Rb2CdZnF6 (Fm-3m)

The starting structure is a calculated one from the Alexandria database (agm004485528).

Structure relaxed by r2SCAN in the program VASP. Also run on that structure: the hybrid HSE06 (VASP).

Computing times, on virtual CPUs of a shared Intel Xeon server
Method | k-points | One run
r2SCAN (VASP) | 5×5×5 | 5.2 min on 1 CPU
SCAN (VASP) | 5×5×5 | 7.6 min on 1 CPU
HSE06 (VASP) | 3×3×3 | 5 min on 2 CPUs
DD-RSH-CAM (VASP) | 3×3×3 | 7.4 min on 2 CPUs
HSE06+BSE (VASP) | 4×4×4 | 6.9 min on 16 CPUs
One run is the wall time to compute the 10-atom cell from scratch, at fixed geometry with those k-points, plus any analysis of its bands, orbitals and charges, which differs between methods. One run of DD-RSH-CAM (VASP) leaves out the run for its permittivity. The time of a method with +BSE in its name includes its semilocal bands and screening, but not the run whose gap it borrows.

For the thermal conductivity, force constants were fitted to randomly displaced supercells, with k-meshes of their own, for the phonons' Boltzmann equation with three-phonon, four-phonon and isotope scattering. The crystal is perfect, ordered and at its 0 K volume, and conduction and scattering by electrons are left out. With r2SCAN or PBEsol, half of about 90 measured crystals came within a fifth and nine in ten within a factor of 2, not counting the softest and most anharmonic, for which no value is given. Heat that tunnels between modes is added, by Wigner's formula. Where no program gave Born charges under r2SCAN, PBEsol's were used, which in eleven tests changed a value by up to 4%. Where vibrations are sensitive to thermal motion, as here, PBEsol has typically come out a sixth too low. A random alloy can conduct several times less than an ordered one, and tens of times less if its masses differ widely. A learned potential lacks long-range dipole forces, and is typically 10 to 25% from DFT.

Property | Method and value
Band gap (eV) | r2SCAN gives 4.08, HSE06 gives 5.60
Formation energy (eV/atom) | r2SCAN gives −2.780
Volume per atom (Å³) | r2SCAN gives 15.49
Mean lattice thermal conductivity at 300 K (W/(m K)) | r2SCAN gives 1.95

In r2SCAN the gap is direct; the valence edge is mainly F p and Zn d; the conduction edge is mainly Cd s and Zn s. The hybrid DD-RSH-CAM in the program VASP disagrees on the band gap, giving 9.35 eV. BEEF-vdW in the program VASP disagrees on the volume per atom, giving 16.88 Å³. Excitons were added by the Bethe-Salpeter equation (HSE06+BSE, in VASP), on r2SCAN bands moved rigidly to the gap of HSE06. In tests, such excitons' binding energies lay 10 to 90% above those of published calculations. The ions are held still. In a polar crystal their screening weakens the real binding, at times severalfold if it is well under 1 eV. The equation's k-mesh and limited bands can put its refractive index 5% off, or 10% near the absorption edge. HSE06's gap is often 1 to 3 eV too narrow in a wide-gap crystal, and about 1 eV in a thin film, which puts the excitons too low by as much, and an index up to 15% too high. In HSE06+BSE, the lowest direct exciton's binding energy is 1.24 eV and the mean refractive index at 589 nm is 1.57. The binding energy counts from the smallest direct gap, and that exciton is dark or weak.

At 0 K, PBEsol in the program VASP finds no imaginary vibration at the zone centre.

The crystal is cubic (Fm-3m). Its primitive cell in extended XYZ format, in Å:
10
Lattice="0 4.2625 4.2625 4.2625 0 4.2625 4.2625 4.2625 0" pbc="T T T"
F 2.227 4.262 4.262
F 6.298 4.262 4.262
F 4.262 2.227 4.262
F 4.262 6.298 4.262
F 4.262 4.262 2.227
F 4.262 4.262 6.298
Zn 4.262 4.262 4.262
Rb 2.131 2.131 2.131
Rb 6.394 6.394 6.394
Cd 0 0 0